PdSnSe2 (R-3m)

The starting structure is a calculated one from the Alexandria database (agm002239333).

Method
Structure relaxed by PBEsol in our DFT code. Relaxed separately: the hybrid HSE06 (our DFT code).

Computing times, on virtual CPUs of a shared AMD EPYC server
Method | k-points | One run
PBEsol (our DFT code) | 10×10×10 | 30 s on 1 CPU
r2SCAN (our DFT code) | 10×10×10 | 57 s on 1 CPU
HSE06 (our DFT code) | 8×8×8 | 41 s on 4 CPUs
PBEsol+DMFT (w2dynamics) | 10×10×10 | not given
One run is the wall time to compute the 4-atom cell from scratch, at fixed geometry with those k-points, plus any analysis of its bands, orbitals and charges, which differs between methods. DMFT's k-points and times are for primitive cells, which can have fewer atoms, and one run covers its bands and all the iterations of its loop.

The plasma energy is the unscreened one, from the bands' slopes on the Fermi surface, which was sampled on a fine grid of its own, and not on the k-mesh. It is not the plasmon's energy, which is shifted by transitions between bands. Among metals that have been measured, Drude fits to optical data mostly come within 10% of such values for simple and noble metals. They are up to about 40% lower for transition metals and their compounds, and lower still for strongly correlated ones. The mean over directions is a root mean square. The resistivity is only the part that phonons cause in a perfect, ordered crystal, by the Boltzmann equation with harmonic phonons and no thermal expansion. In tests, half of 74 compounds measured 1.1 to 2 times r2SCAN's value, or 1.2 to 2.1 times PBEsol's, in part from their defects. A quarter measured more, carbides often several times as much, and a few about a third less than was computed. The mean over directions is the inverse of the mean conductivity, and is near a polycrystal's value. HSE06 tends to make a metal's bands too wide and its moments too large, so a GGA is often nearer to measurement.

Structure
The crystal is trigonal (R-3m). Its primitive cell in POSCAR format:
PdSnSe2
1.0
1.9646 3.4029 0
-1.9646 3.4029 0
0 -2.2686 6.2103
Se Pd Sn
2 1 1
Direct
0.2621 0.2621 0.7863
0.7379 0.7379 0.2137
0 0 0
0.5 0.5 0.5

Properties
Property | PBEsol | HSE06
Formation energy (eV/atom) | −0.339 | −0.318
Volume per atom (Å³) | 20.76 | 21.00
Resistivity from phonons at 300 K (mean over directions), in μΩ cm | 25.2 | n/a
Drude plasma energy (mean over directions), in eV | 6.45 | n/a

It has no band gap in PBEsol, and the states at the Fermi level are mainly Se p and Pd d. It has none in HSE06 either. BLYP in the program VASP disagrees on the volume per atom, giving 23.86 Å³. Dynamical mean-field theory (PBEsol+DMFT in w2dynamics; U = 5.1 eV and J = 0.7 eV on Pd d; a static U of 3 eV on Se p) describes the paramagnet at 600 K. Such results depend on U and J, and some true Mott insulators stay metals. The paramagnet is a Fermi liquid. It has a mass enhancement of 1.1 and no large unscreened d moment.

Stability
At 0 K, PBEsol finds no imaginary vibration in a supercell of 256 atoms.